Relaxed structures: KZnP

In KZnP, one P atom in 8 was replaced by Ge, Se or Sn. All runs used one cell of 24 atoms, in which the atoms and the lattice relaxed.

KZnP (P63/mmc), relaxed in GAM (VASP):
{"group": "P6_3/mmc", "cell": {"a": 4.11, "c": 10.355}, "sites": [["K", "2a", 0, 0, 0], ["P", "2d", "1/3", "2/3", 0.75], ["Zn", "2c", "1/3", "2/3", 0.25]]}

Ge substituting for P in KZnP (P63/mmc), 1 in 8, spin-polarized, relaxed in r2SCAN (our DFT code):
{"group": "P-6m2", "cell": {"a": 8.142, "c": 10.284}, "sites": [["Ge", "1b", 0, 0, 0.5], ["K", "2h", "1/3", "2/3", 0.2477], ["K", "6n", 0.3347, 0.1673, 0.2463], ["P", "1e", "2/3", "1/3", 0], ["P", "3j", 0.1668, 0.3337, 0], ["P", "3k", 0.5009, 0.0019, 0.5], ["Zn", "1a", 0, 0, 0], ["Zn", "1f", "2/3", "1/3", 0.5], ["Zn", "3j", 0.0004, 0.5002, 0], ["Zn", "3k", 0.1705, 0.3409, 0.5]]}

Ge substituting for P in KZnP (P63/mmc), 1 in 8, spin-polarized, relaxed in PBEsol (our DFT code):
{"group": "P-6m2", "cell": {"a": 8.101, "c": 10.191}, "sites": [["Ge", "1b", 0, 0, 0.5], ["K", "2h", "1/3", "2/3", 0.2477], ["K", "6n", 0.3346, 0.1673, 0.2464], ["P", "1e", "2/3", "1/3", 0], ["P", "3j", 0.1668, 0.3336, 0], ["P", "3k", 0.501, 0.002, 0.5], ["Zn", "1a", 0, 0, 0], ["Zn", "1f", "2/3", "1/3", 0.5], ["Zn", "3j", 0.0004, 0.5002, 0], ["Zn", "3k", 0.1706, 0.3412, 0.5]]}

Ge substituting for P in KZnP (P63/mmc), 1 in 8, spin-polarized, relaxed in GAM (VASP):
{"group": "P-6m2", "cell": {"a": 8.274, "c": 10.512}, "sites": [["Ge", "1b", 0, 0, 0.5], ["K", "2h", "1/3", "2/3", 0.2455], ["K", "6n", 0.3345, 0.1673, 0.246], ["P", "1e", "2/3", "1/3", 0], ["P", "3j", 0.1669, 0.3338, 0], ["P", "3k", 0.5012, 0.0024, 0.5], ["Zn", "1a", 0, 0, 0], ["Zn", "1f", "2/3", "1/3", 0.5], ["Zn", "3j", 0.0004, 0.5002, 0], ["Zn", "3k", 0.1737, 0.3473, 0.5]]}

Ge substituting for P in KZnP (P63/mmc), 1 in 8, spin-polarized, relaxed in r2SCAN+rVV10 (our DFT code):
{"group": "P-6m2", "cell": {"a": 8.118, "c": 10.163}, "sites": [["Ge", "1b", 0, 0, 0.5], ["K", "2h", "1/3", "2/3", 0.2477], ["K", "6n", 0.335, 0.1675, 0.2462], ["P", "1e", "2/3", "1/3", 0], ["P", "3j", 0.1668, 0.3337, 0], ["P", "3k", 0.5009, 0.0019, 0.5], ["Zn", "1a", 0, 0, 0], ["Zn", "1f", "2/3", "1/3", 0.5], ["Zn", "3j", 0.0005, 0.5002, 0], ["Zn", "3k", 0.1704, 0.3409, 0.5]]}

Se substituting for P in KZnP (P63/mmc), 1 in 8, spin-polarized, relaxed in r2SCAN (our DFT code):
{"group": "P-6m2", "cell": {"a": 8.161, "c": 10.234}, "sites": [["K", "2h", "1/3", "2/3", 0.2404], ["K", "6n", 0.3352, 0.1676, 0.2466], ["P", "1e", "2/3", "1/3", 0], ["P", "3j", 0.1664, 0.3328, 0], ["P", "3k", 0.5022, 0.0044, 0.5], ["Se", "1b", 0, 0, 0.5], ["Zn", "1a", 0, 0, 0], ["Zn", "1f", "2/3", "1/3", 0.5], ["Zn", "3j", 0.5002, 0.0004, 0], ["Zn", "3k", 0.1788, 0.3575, 0.5]]}

Se substituting for P in KZnP (P63/mmc), 1 in 8, spin-polarized, relaxed in PBEsol (our DFT code):
{"group": "P-6m2", "cell": {"a": 8.125, "c": 10.126}, "sites": [["K", "2h", "1/3", "2/3", 0.2405], ["K", "6n", 0.3351, 0.1676, 0.2461], ["P", "1e", "2/3", "1/3", 0], ["P", "3j", 0.1665, 0.3329, 0], ["P", "3k", 0.5022, 0.0043, 0.5], ["Se", "1b", 0, 0, 0.5], ["Zn", "1a", 0, 0, 0], ["Zn", "1f", "2/3", "1/3", 0.5], ["Zn", "3j", 0.5001, 0.0003, 0], ["Zn", "3k", 0.1782, 0.3564, 0.5]]}

Se substituting for P in KZnP (P63/mmc), 1 in 8, spin-polarized, relaxed in GAM (VASP):
{"group": "P-6m2", "cell": {"a": 8.3, "c": 10.569}, "sites": [["K", "2h", "1/3", "2/3", 0.237], ["K", "6n", 0.3348, 0.1674, 0.2441], ["P", "1e", "2/3", "1/3", 0], ["P", "3j", 0.1666, 0.3331, 0], ["P", "3k", 0.5021, 0.0042, 0.5], ["Se", "1b", 0, 0, 0.5], ["Zn", "1a", 0, 0, 0], ["Zn", "1f", "2/3", "1/3", 0.5], ["Zn", "3j", 0.5004, 0.0008, 0], ["Zn", "3k", 0.1808, 0.3615, 0.5]]}

Se substituting for P in KZnP (P63/mmc), 1 in 8, spin-polarized, relaxed in r2SCAN+rVV10 (our DFT code):
{"group": "P-6m2", "cell": {"a": 8.136, "c": 10.105}, "sites": [["K", "2h", "1/3", "2/3", 0.2408], ["K", "6n", 0.3349, 0.1675, 0.2468], ["P", "1e", "2/3", "1/3", 0], ["P", "3j", 0.1664, 0.3328, 0], ["P", "3k", 0.5022, 0.0044, 0.5], ["Se", "1b", 0, 0, 0.5], ["Zn", "1a", 0, 0, 0], ["Zn", "1f", "2/3", "1/3", 0.5], ["Zn", "3j", 0.5002, 0.0004, 0], ["Zn", "3k", 0.1785, 0.357, 0.5]]}

Sn substituting for P in KZnP (P63/mmc), 1 in 8, spin-polarized, relaxed in r2SCAN (our DFT code):
{"group": "P-6m2", "cell": {"a": 8.216, "c": 10.344}, "sites": [["K", "2h", "1/3", "2/3", 0.2448], ["K", "6n", 0.3377, 0.1688, 0.2442], ["P", "1e", "2/3", "1/3", 0], ["P", "3j", 0.1669, 0.3338, 0], ["P", "3k", 0.5016, 0.0033, 0.5], ["Sn", "1b", 0, 0, 0.5], ["Zn", "1a", 0, 0, 0], ["Zn", "1f", "2/3", "1/3", 0.5], ["Zn", "3j", 0.0008, 0.5004, 0], ["Zn", "3k", 0.1783, 0.3566, 0.5]]}

Sn substituting for P in KZnP (P63/mmc), 1 in 8, spin-polarized, relaxed in PBEsol (our DFT code):
{"group": "P-6m2", "cell": {"a": 8.171, "c": 10.248}, "sites": [["K", "2h", "1/3", "2/3", 0.2445], ["K", "6n", 0.3374, 0.1687, 0.2442], ["P", "1e", "2/3", "1/3", 0], ["P", "3j", 0.1669, 0.3337, 0], ["P", "3k", 0.5019, 0.0037, 0.5], ["Sn", "1b", 0, 0, 0.5], ["Zn", "1a", 0, 0, 0], ["Zn", "1f", "2/3", "1/3", 0.5], ["Zn", "3j", 0.0007, 0.5004, 0], ["Zn", "3k", 0.1785, 0.3569, 0.5]]}

Sn substituting for P in KZnP (P63/mmc), 1 in 8, spin-polarized, relaxed in GAM (VASP):
{"group": "P-6m2", "cell": {"a": 8.349, "c": 10.583}, "sites": [["K", "2h", "1/3", "2/3", 0.242], ["K", "6n", 0.3369, 0.1685, 0.244], ["P", "1e", "2/3", "1/3", 0], ["P", "3j", 0.167, 0.3339, 0], ["P", "3k", 0.5017, 0.0034, 0.5], ["Sn", "1b", 0, 0, 0.5], ["Zn", "1a", 0, 0, 0], ["Zn", "1f", "2/3", "1/3", 0.5], ["Zn", "3j", 0.0007, 0.5003, 0], ["Zn", "3k", 0.1811, 0.3622, 0.5]]}

Sn substituting for P in KZnP (P63/mmc), 1 in 8, spin-polarized, relaxed in r2SCAN+rVV10 (our DFT code):
{"group": "P-6m2", "cell": {"a": 8.191, "c": 10.217}, "sites": [["K", "2h", "1/3", "2/3", 0.2451], ["K", "6n", 0.338, 0.169, 0.2442], ["P", "1e", "2/3", "1/3", 0], ["P", "3j", 0.1669, 0.3337, 0], ["P", "3k", 0.5017, 0.0034, 0.5], ["Sn", "1b", 0, 0, 0.5], ["Zn", "1a", 0, 0, 0], ["Zn", "1f", "2/3", "1/3", 0.5], ["Zn", "3j", 0.0009, 0.5004, 0], ["Zn", "3k", 0.1782, 0.3564, 0.5]]}
